Relaxed structures: Mg5Zn4Al4

Films of Mg5Zn4Al4 with (101) faces were cut to different thicknesses. Each has the bulk's composition, and bare surfaces. Indices refer to the conventional cell of the ordered crystal (I4/m). The in-plane lattice was held at the bulk's, and all atoms relaxed.

Mg5Zn4Al4 (I4/m), relaxed in PBEsol:
{"group": "I4/m", "cell": {"a": 10.791, "c": 4.028}, "sites": [["Al", "8h", 0.0815, 0.6064, 0.5], ["Mg", "2a", 0, 0, 0], ["Mg", "8h", 0.1298, 0.2015, 0.5], ["Zn", "8h", 0.0613, 0.7557, 0]]}

The (101) surface of Mg5Zn4Al4 (I4/m), 3.8 Å film, relaxed in r2SCAN:
13
Lattice="7.8935 -0.0003 0 -0.5153 7.8767 0 0 0 16.1546" pbc="T T F"
Al 2.841 2.964 6.697
Zn 2.739 5.544 6.993
Mg 5.434 6.835 6.962
Mg 0.094 1.885 7.175
Al 4.939 1.649 7.706
Zn 6.989 4.696 7.669
Mg 0.515 6.912 8.077
Al 4.5 4.297 8.448
Zn 2.45 1.251 8.486
Mg 1.451 4.062 8.979
Zn 6.699 0.403 9.161
Mg 3.489 6.988 9.192
Al 6.598 2.983 9.458

The (101) surface of Mg5Zn4Al4 (I4/m), 3.8 Å film, relaxed in PBEsol:
13
Lattice="7.8902 0 0 -0.5148 7.8736 0 0 0 16.1546" pbc="T T F"
Al 2.829 2.974 6.692
Mg 5.427 6.823 6.943
Zn 2.728 5.554 7.001
Mg 0.095 1.882 7.149
Zn 6.997 4.675 7.639
Al 4.928 1.643 7.708
Mg 0.515 6.909 8.077
Al 4.507 4.302 8.447
Zn 2.438 1.27 8.516
Mg 1.45 4.063 9.006
Zn 6.707 0.39 9.154
Mg 3.493 6.995 9.211
Al 6.606 2.971 9.463

The (101) surface of Mg5Zn4Al4 (I4/m), 7.6 Å film, relaxed in r2SCAN:
26
Lattice="7.8935 -0.0003 0 -0.5153 7.8767 0 0 0 19.9303" pbc="T T F"
Al 3.105 2.993 7
Mg 5.44 6.705 7.014
Zn 3.308 0.409 7.138
Zn 2.931 5.693 7.086
Mg 0.6 1.882 7.565
Al 5.499 2.02 7.593
Zn 7.061 4.308 7.781
Mg 0.543 6.744 7.924
Al 4.631 4.424 8.611
Zn 6.834 0.356 8.981
Mg 1.517 4.219 9.322
Mg 3.454 7.035 9.612
Al 3.659 2.14 9.83
Al 6.81 2.841 10.1
Mg 6.499 5.824 10.318
Mg 1.058 0.763 10.609
Zn 3.635 4.626 10.949
Al 5.838 0.557 11.32
Mg 1.517 6.115 12.006
Zn 3.408 0.673 12.149
Al 4.97 2.961 12.338
Mg 1.975 3.099 12.366
Zn 7.161 4.572 12.792
Zn 7.022 7.165 12.844
Al 7.364 1.988 12.93
Mg 4.513 6.153 12.917

The (101) surface of Mg5Zn4Al4 (I4/m), 7.6 Å film, relaxed in PBEsol:
26
Lattice="7.8902 0 0 -0.5148 7.8736 0 0 0 19.9303" pbc="T T F"
Al 3.087 3.008 7.003
Mg 5.417 6.719 6.984
Zn 2.907 5.697 7.092
Zn 3.289 0.415 7.159
Mg 0.594 1.87 7.565
Al 5.486 2.005 7.596
Zn 7.058 4.297 7.769
Mg 0.52 6.735 7.896
Al 4.634 4.437 8.602
Zn 6.82 0.339 8.991
Mg 1.502 4.227 9.334
Mg 3.445 7.043 9.606
Al 3.65 2.142 9.818
Al 6.815 2.838 10.113
Mg 6.504 5.81 10.325
Mg 1.072 0.753 10.597
Zn 3.644 4.641 10.939
Al 5.83 0.543 11.328
Mg 1.539 6.119 12.035
Zn 3.407 0.683 12.161
Al 4.978 2.975 12.334
Mg 1.98 3.11 12.365
Zn 7.176 4.564 12.771
Zn 7.043 7.157 12.839
Al 7.377 1.971 12.928
Mg 4.532 6.134 12.946

The (101) surface of Mg5Zn4Al4 (I4/m), 11.3 Å film, relaxed in r2SCAN:
39
Lattice="7.8935 -0.0003 0 -0.5153 7.8767 0 0 0 23.706" pbc="T T F"
Mg 5.427 6.701 6.984
Zn 3.24 0.289 7.115
Al 2.936 2.856 7.137
Zn 2.84 5.597 7.167
Mg 0.419 1.718 7.389
Al 5.391 1.845 7.447
Zn 7.086 4.283 7.594
Mg 0.52 6.691 8.152
Al 4.676 4.357 8.481
Zn 6.766 0.257 9.088
Mg 1.487 4.04 9.361
Mg 3.611 7.003 9.587
Al 3.766 2.097 9.835
Al 6.644 2.791 9.755
Mg 6.495 5.732 10.548
Mg 1.029 0.975 10.73
Zn 3.799 4.589 10.896
Al 5.963 0.696 11.461
Zn 0.168 3.54 11.797
Zn 3.437 0.477 11.909
Mg 1.545 5.947 11.853
Al 5.536 3.32 12.245
Zn 7.184 7.304 12.81
Mg 2.577 3.042 12.976
Mg 4.489 6.161 13.158
Al 7.733 1.919 13.871
Al 4.855 1.225 13.951
Mg 7.372 4.89 14.119
Mg 1.603 7.853 14.345
Zn 4.732 3.759 14.618
Al 6.307 7.536 15.225
Mg 2.57 5.203 15.554
Zn 3.897 7.61 16.112
Al 6.107 2.172 16.259
Mg 3.186 2.299 16.317
Zn 0.25 6.297 16.539
Al 0.669 1.161 16.569
Zn 0.366 3.728 16.591
Mg 5.556 5.192 16.722

The (101) surface of Mg5Zn4Al4 (I4/m), 11.3 Å film, relaxed in PBEsol:
39
Lattice="7.8902 0 0 -0.5148 7.8736 0 0 0 23.706" pbc="T T F"
Mg 5.402 6.698 6.959
Al 2.923 2.889 7.116
Zn 3.204 0.308 7.163
Zn 2.821 5.604 7.176
Mg 0.418 1.701 7.371
Al 5.376 1.843 7.437
Zn 7.078 4.262 7.581
Mg 0.491 6.677 8.131
Al 4.674 4.369 8.5
Zn 6.743 0.244 9.08
Mg 1.472 4.044 9.354
Mg 3.591 6.994 9.594
Al 3.737 2.09 9.821
Al 6.639 2.781 9.752
Mg 6.494 5.725 10.55
Mg 1.032 0.97 10.693
Zn 3.775 4.578 10.911
Al 5.956 0.695 11.462
Zn 0.182 3.535 11.79
Zn 3.422 0.48 11.916
Mg 1.545 5.944 11.853
Al 5.539 3.32 12.244
Zn 7.204 7.311 12.795
Mg 2.572 3.045 13.013
Mg 4.485 6.164 13.156
Al 7.757 1.925 13.885
Al 4.855 1.235 13.954
Mg 7.388 4.895 14.112
Mg 1.617 7.845 14.352
Zn 4.751 3.771 14.626
Al 6.305 7.52 15.206
Mg 2.598 5.212 15.575
Zn 3.901 7.627 16.125
Al 6.118 2.173 16.269
Mg 3.186 2.314 16.335
Zn 0.4 3.707 16.543
Zn 0.268 6.285 16.53
Al 0.681 1.127 16.59
Mg 5.578 5.191 16.747
